Computed properties of Co2SnGe2 (P-3m1)

Co2SnGe2 was derived from Co2GaGe2 (P-3m1) by replacing Ga by Sn.

How was it computed?
We optimised the atoms and lattice with plane-wave r2SCAN in our DFT code, keeping the symmetry. For comparison we relaxed it with the hybrid HSE06 (our DFT code) and PBEsol (our DFT code).

Computing times, on virtual CPUs of a shared AMD EPYC server
Method | k-points | One run
r2SCAN (our DFT code) | 10×10×8 | 54 s on 1 CPU
r2SCAN (GPAW) | 10×10×8 | not given
PBEsol (our DFT code) | 10×10×8 | 30 s on 1 CPU
MS-B86bl (VASP) | 10×10×8 | not given
r2SCAN (our DFT code, second run) | 10×10×8 | 36 s on 1 CPU
HSE06 (our DFT code) | 8×8×7 | 50 s on 4 CPUs
HSE12s+SOC (our DFT code) | 8×8×7 | 2.3 min on 16 CPUs
One run is the wall time to compute the 5-atom cell from scratch, at fixed geometry with those k-points, plus any analysis of its bands, orbitals and charges, which differs between methods.

A machine-learned potential finds that this structure, once disturbed, distorts and gains at least 11 meV per atom. The properties listed below are for a state with no moment on Co. HSE06 tends to make a metal's bands too wide and its moments too large, so a GGA is often nearer to measurement. The density of states is a broadened average over interpolated bands, and can be 20% or more from the value at the Fermi level itself.

Where are the atoms?
The crystal is trigonal (P-3m1). Its primitive cell in extended XYZ format, in Å:
5
Lattice="4.3376 0 0 -2.1688 3.7564 0 0 0 4.6496" pbc="T T T"
Co 0 2.504 0.67
Co 2.169 1.252 3.979
Sn 0 0 0
Ge 0 2.504 2.984
Ge 2.169 1.252 1.665

What does the calculation predict?
Property | r2SCAN | HSE06 | PBEsol
Formation energy (eV/atom) | 0.121 | 0.198 | −0.108
Volume per atom (Å³) | 15.15 | 14.95 | 15.02
Bulk modulus (GPa) | n/a | 139 | 137
Density of states at E_F (states/eV per atom) | 0.50 | 0.36 | 0.57

It has no band gap in r2SCAN, and the states at the Fermi level are mainly Co d. It has none in HSE06 or HSE12s+SOC either. BLYP in the program VASP disagrees on the volume per atom, giving 16.96 Å³.

What is known of its stability?
At 0 K, r2SCAN finds no imaginary vibration at the zone centre, though the machine-learned potential SevenNet-l3i5 finds it unstable, with imaginary vibration at the zone centre (down to 49i cm⁻¹). In r2SCAN it is unstable against its elements.